Triclinic Cs3LuBrCl5 from first principles

Cs3LuBrCl5 was modelled from Rb3LaCl6 (R-3) by replacing La by Lu, then replacing 16.7% of the Cl by Br in an ordered pattern, then replacing Rb by Cs.

r2SCAN: meta-GGA DFT (our DFT code), gave the structure
HSE06: hybrid DFT (our DFT code), relaxed for itself
PBEsol: plane-wave DFT (our DFT code), relaxed for itself

Computing times, on virtual CPUs of a shared AMD EPYC server
Method | k-points | One run
r2SCAN (our DFT code) | 4×4×4 | 2.5 min on 1 CPU
PBEsol (our DFT code) | 4×4×4 | 1.7 min on 1 CPU
r2SCAN+D3(BJ)-ATM+SOC (our DFT code) | 4×4×4 | 2.5 min on 4 CPUs
HLE17 (VASP) | 4×4×4 | not given
HSE06 (our DFT code) | 2×2×2 | 67 s on 1 CPU
HISS (our DFT code) | 2×2×2 | 72 s on 1 CPU
One run is the wall time to compute the 10-atom cell from scratch, at fixed geometry with those k-points, plus any analysis of its bands, orbitals and charges, which differs between methods. Semilocal runs correct the energies, forces and stresses of HSE06 (our DFT code) and HISS (our DFT code) for a coarse k-mesh, and a single run's time leaves them out.

The formation energy's elemental references include the Br2 molecule. The HSE06 k-mesh is coarse, which can put its gap about 0.05 eV off.

The crystal is triclinic (P1). Its primitive cell in POSCAR format:
Cs3LuBrCl5
1.0
3.7002 2.4393 6.1988
-4.6806 2.8231 6.6866
-0.149 -4.6382 6.2134
Br Cl Cs Lu
1 5 3 1
Direct
0.6122 0.8044 0.2728
0.3932 0.2033 0.72
0.2577 0.6475 0.7932
0.7365 0.3498 0.2084
0.8049 0.3509 0.646
0.1903 0.6424 0.3624
0.0167 0.0016 0.9956
0.2528 0.2849 0.2278
0.7382 0.7226 0.7683
0.4974 0.4927 0.5053

Lu has 1 Br at 2.80 and 5 Cl at 2.57 to 2.59 Å.

Property | r2SCAN | HSE06 | PBEsol
Band gap (eV) | 5.37 | 5.90 | 4.79
Formation energy (eV/atom) | −2.420 | −2.275 | −2.168
Volume per atom (Å³) | 38.54 | 39.66 | 37.50
Mean static permittivity | 6.6 | n/a | 7.1
Bulk modulus (GPa) | n/a | n/a | 11
Harmonic-mean electron mass (m_e) | 0.451 | 0.430 | 0.421

In r2SCAN the gap is indirect; the valence edge is mainly Br p and Cl p.

At 0 K, r2SCAN finds no imaginary vibration at the zone centre, though HSE06 finds almost no stiffness against one strain.